Relaxed structures: GeScSbSe4

In GeScSbSe4, every Sb atom was replaced by Ga or In. Each began in the structure of GeScSbSe4, and the atoms and the lattice relaxed within its symmetry.

GeScGaSe4 (I-4m2), unstable to distortion according to a learned potential, relaxed in PBEsol (VASP):
{"group": "I-4m2", "cell": {"a": 5.37, "c": 10.681}, "sites": [["Ga", "2b", 0, 0, 0.5], ["Ge", "2a", 0, 0, 0], ["Sc", "2d", 0, 0.5, 0.75], ["Se", "4e", 0, 0, 0.2536], ["Se", "4f", 0, 0.5, 0.0008]]}

GeScGaSe4 (I-4m2), held on the lattice of GeScSbSe4, relaxed in PBEsol (VASP):
{"group": "I-4m2", "cell": {"a": 5.551, "c": 11.017}, "sites": [["Ga", "2b", 0, 0, 0.5], ["Ge", "2a", 0, 0, 0], ["Sc", "2d", 0, 0.5, 0.75], ["Se", "4e", 0, 0, 0.2561], ["Se", "4f", 0, 0.5, 0.5068]]}
